Relaxed structures: Mg3MnO4

In Mg3MnO4, one Mn atom in 8 was replaced by Al, Fe or Ni. All runs used one cell of 64 atoms, in which the atoms and the lattice relaxed.

Al substituting for Mn in Mg3MnO4 (Cmmm), 1 in 8, spin-polarized, relaxed in r2SCAN:
{"group": "Fmmm", "cell": {"a": 12.034, "b": 12.104, "c": 17.06}, "sites": [["Al", "4b", 0, 0, 0.5], ["Mg", "8d", 0.25, 0, 0.25], ["Mg", "8e", 0.25, 0.25, 0], ["Mg", "8h", 0, 0.2485, 0.5], ["Mg", "8i", 0, 0, 0.2496], ["Mg", "32p", 0.1245, 0.1253, 0.1251], ["Mg", "32p", 0.1252, 0.1244, 0.3754], ["Mn", "4a", 0, 0, 0], ["Mn", "8c", 0, 0.25, 0.25], ["Mn", "8f", 0.25, 0.25, 0.25], ["Mn", "8g", 0.2437, 0, 0], ["O", "8i", 0, 0, 0.1269], ["O", "8i", 0, 0, 0.3835], ["O", "16j", 0.25, 0.25, 0.1212], ["O", "16m", 0, 0.2494, 0.3774], ["O", "16n", 0.2494, 0, 0.127], ["O", "16o", 0.1141, 0.1169, 0.5], ["O", "16o", 0.1262, 0.1353, 0], ["O", "32p", 0.1243, 0.1186, 0.2512]]}

Al substituting for Mn in Mg3MnO4 (Cmmm), 1 in 8, spin-polarized, relaxed in PBEsol:
{"group": "Fmmm", "cell": {"a": 11.982, "b": 12.059, "c": 17.062}, "sites": [["Al", "4b", 0, 0, 0.5], ["Mg", "8d", 0.25, 0, 0.25], ["Mg", "8e", 0.25, 0.25, 0], ["Mg", "8h", 0, 0.2487, 0.5], ["Mg", "8i", 0, 0, 0.2502], ["Mg", "32p", 0.1243, 0.1252, 0.1256], ["Mg", "32p", 0.1257, 0.1248, 0.3754], ["Mn", "4a", 0, 0, 0], ["Mn", "8c", 0, 0.25, 0.25], ["Mn", "8f", 0.25, 0.25, 0.25], ["Mn", "8g", 0.241, 0, 0], ["O", "8i", 0, 0, 0.1276], ["O", "8i", 0, 0, 0.3835], ["O", "16j", 0.25, 0.25, 0.1206], ["O", "16m", 0, 0.2496, 0.3776], ["O", "16n", 0.249, 0, 0.1273], ["O", "16o", 0.1146, 0.1173, 0.5], ["O", "16o", 0.1257, 0.1341, 0], ["O", "32p", 0.1244, 0.1189, 0.2515]]}

Al substituting for Mn in Mg3MnO4 (Cmmm), 1 in 8, spin-polarized, relaxed in r2SCAN+rVV10:
{"group": "Fmmm", "cell": {"a": 11.995, "b": 12.068, "c": 17.017}, "sites": [["Al", "4b", 0, 0, 0.5], ["Mg", "8d", 0.25, 0, 0.25], ["Mg", "8e", 0.25, 0.25, 0], ["Mg", "8h", 0, 0.2485, 0.5], ["Mg", "8i", 0, 0, 0.2498], ["Mg", "32p", 0.1245, 0.1253, 0.1252], ["Mg", "32p", 0.1253, 0.1245, 0.3754], ["Mn", "4a", 0, 0, 0], ["Mn", "8c", 0, 0.25, 0.25], ["Mn", "8f", 0.25, 0.25, 0.25], ["Mn", "8g", 0.2432, 0, 0], ["O", "8i", 0, 0, 0.1271], ["O", "8i", 0, 0, 0.3834], ["O", "16j", 0.25, 0.25, 0.121], ["O", "16m", 0, 0.2494, 0.3774], ["O", "16n", 0.2493, 0, 0.1271], ["O", "16o", 0.1143, 0.1171, 0.5], ["O", "16o", 0.1261, 0.1355, 0], ["O", "32p", 0.1243, 0.1186, 0.2513]]}

Fe substituting for Mn in Mg3MnO4 (Cmmm), 1 in 8, spin-polarized, relaxed in r2SCAN:
{"group": "Fmmm", "cell": {"a": 12.005, "b": 12.085, "c": 17.084}, "sites": [["Fe", "4b", 0, 0, 0.5], ["Mg", "8d", 0.25, 0, 0.25], ["Mg", "8e", 0.25, 0.25, 0], ["Mg", "8h", 0, 0.2499, 0], ["Mg", "8i", 0, 0, 0.2499], ["Mg", "32p", 0.1244, 0.1243, 0.3752], ["Mg", "32p", 0.1251, 0.1251, 0.125], ["Mn", "4a", 0, 0, 0], ["Mn", "8c", 0, 0.25, 0.25], ["Mn", "8f", 0.25, 0.25, 0.25], ["Mn", "8g", 0.2493, 0, 0.5], ["O", "8i", 0, 0, 0.1271], ["O", "8i", 0, 0, 0.3724], ["O", "16j", 0.25, 0.25, 0.1224], ["O", "16m", 0, 0.25, 0.1227], ["O", "16n", 0.25, 0, 0.3729], ["O", "16o", 0.1228, 0.1289, 0.5], ["O", "16o", 0.1254, 0.1305, 0], ["O", "32p", 0.1251, 0.1197, 0.2499]]}

Fe substituting for Mn in Mg3MnO4 (Cmmm), 1 in 8, spin-polarized, relaxed in PBEsol:
{"group": "Fmmm", "cell": {"a": 11.986, "b": 12.083, "c": 17.081}, "sites": [["Fe", "4b", 0, 0, 0.5], ["Mg", "8d", 0.25, 0, 0.25], ["Mg", "8e", 0.25, 0.25, 0], ["Mg", "8h", 0, 0.2499, 0], ["Mg", "8i", 0, 0, 0.2499], ["Mg", "32p", 0.1244, 0.1242, 0.3753], ["Mg", "32p", 0.1251, 0.1252, 0.125], ["Mn", "4a", 0, 0, 0], ["Mn", "8c", 0, 0.25, 0.25], ["Mn", "8f", 0.25, 0.25, 0.25], ["Mn", "8g", 0.2492, 0, 0.5], ["O", "8i", 0, 0, 0.1268], ["O", "8i", 0, 0, 0.3725], ["O", "16j", 0.25, 0.25, 0.1226], ["O", "16m", 0, 0.25, 0.123], ["O", "16n", 0.25, 0, 0.1267], ["O", "16o", 0.123, 0.1285, 0.5], ["O", "16o", 0.1254, 0.1302, 0], ["O", "32p", 0.1251, 0.1201, 0.2499]]}

Fe substituting for Mn in Mg3MnO4 (Cmmm), 1 in 8, spin-polarized, relaxed in r2SCAN+rVV10:
{"group": "Fmmm", "cell": {"a": 11.976, "b": 12.058, "c": 17.043}, "sites": [["Fe", "4b", 0, 0, 0.5], ["Mg", "8d", 0.25, 0, 0.25], ["Mg", "8e", 0.25, 0.25, 0], ["Mg", "8h", 0, 0.2499, 0], ["Mg", "8i", 0, 0, 0.2499], ["Mg", "32p", 0.1244, 0.1243, 0.3753], ["Mg", "32p", 0.1251, 0.1251, 0.125], ["Mn", "4a", 0, 0, 0], ["Mn", "8c", 0, 0.25, 0.25], ["Mn", "8f", 0.25, 0.25, 0.25], ["Mn", "8g", 0.2493, 0, 0.5], ["O", "8i", 0, 0, 0.1271], ["O", "8i", 0, 0, 0.3725], ["O", "16j", 0.25, 0.25, 0.1224], ["O", "16m", 0, 0.2499, 0.1227], ["O", "16n", 0.25, 0, 0.3729], ["O", "16o", 0.1229, 0.129, 0.5], ["O", "16o", 0.1254, 0.1305, 0], ["O", "32p", 0.1251, 0.1197, 0.25]]}

Ni substituting for Mn in Mg3MnO4 (Cmmm), 1 in 8, spin-polarized, relaxed in r2SCAN:
{"group": "Fmmm", "cell": {"a": 12.01, "b": 12.07, "c": 17.043}, "sites": [["Mg", "8d", 0.25, 0, 0.25], ["Mg", "8e", 0.25, 0.25, 0], ["Mg", "8h", 0, 0.2484, 0.5], ["Mg", "8i", 0, 0, 0.2503], ["Mg", "32p", 0.1243, 0.1241, 0.376], ["Mg", "32p", 0.125, 0.1252, 0.1251], ["Mn", "4a", 0, 0, 0], ["Mn", "8c", 0, 0.25, 0.25], ["Mn", "8f", 0.25, 0.25, 0.25], ["Mn", "8g", 0.2493, 0, 0], ["Ni", "4b", 0, 0, 0.5], ["O", "8i", 0, 0, 0.1272], ["O", "8i", 0, 0, 0.3754], ["O", "16j", 0.25, 0.25, 0.1222], ["O", "16m", 0, 0.2499, 0.3773], ["O", "16n", 0.2496, 0, 0.1272], ["O", "16o", 0.1225, 0.127, 0.5], ["O", "16o", 0.1251, 0.1312, 0], ["O", "32p", 0.1248, 0.1195, 0.2504]]}

Ni substituting for Mn in Mg3MnO4 (Cmmm), 1 in 8, spin-polarized, relaxed in PBEsol:
{"group": "Fmmm", "cell": {"a": 11.992, "b": 12.069, "c": 17.039}, "sites": [["Mg", "8d", 0.25, 0, 0.25], ["Mg", "8e", 0.25, 0.25, 0], ["Mg", "8h", 0, 0.2482, 0.5], ["Mg", "8i", 0, 0, 0.2503], ["Mg", "32p", 0.1243, 0.124, 0.376], ["Mg", "32p", 0.125, 0.1252, 0.1251], ["Mn", "4a", 0, 0, 0], ["Mn", "8c", 0, 0.25, 0.25], ["Mn", "8f", 0.25, 0.25, 0.25], ["Mn", "8g", 0.2494, 0, 0], ["Ni", "4b", 0, 0, 0.5], ["O", "8i", 0, 0, 0.1268], ["O", "8i", 0, 0, 0.3756], ["O", "16j", 0.25, 0.25, 0.1226], ["O", "16m", 0, 0.2499, 0.3771], ["O", "16n", 0.2496, 0, 0.1269], ["O", "16o", 0.1231, 0.127, 0.5], ["O", "16o", 0.1252, 0.1308, 0], ["O", "32p", 0.1248, 0.1198, 0.2504]]}

Ni substituting for Mn in Mg3MnO4 (Cmmm), 1 in 8, spin-polarized, relaxed in r2SCAN+rVV10:
{"group": "Fmmm", "cell": {"a": 11.98, "b": 12.042, "c": 17.003}, "sites": [["Mg", "8d", 0.25, 0, 0.25], ["Mg", "8e", 0.25, 0.25, 0], ["Mg", "8h", 0, 0.2484, 0.5], ["Mg", "8i", 0, 0, 0.2504], ["Mg", "32p", 0.1243, 0.1241, 0.376], ["Mg", "32p", 0.125, 0.1252, 0.1251], ["Mn", "4a", 0, 0, 0], ["Mn", "8c", 0, 0.25, 0.25], ["Mn", "8f", 0.25, 0.25, 0.25], ["Mn", "8g", 0.2492, 0, 0], ["Ni", "4b", 0, 0, 0.5], ["O", "8i", 0, 0, 0.1272], ["O", "8i", 0, 0, 0.3754], ["O", "16j", 0.25, 0.25, 0.1222], ["O", "16m", 0, 0.2499, 0.3773], ["O", "16n", 0.2496, 0, 0.1273], ["O", "16o", 0.1225, 0.127, 0.5], ["O", "16o", 0.1251, 0.1313, 0], ["O", "32p", 0.1248, 0.1195, 0.2504]]}
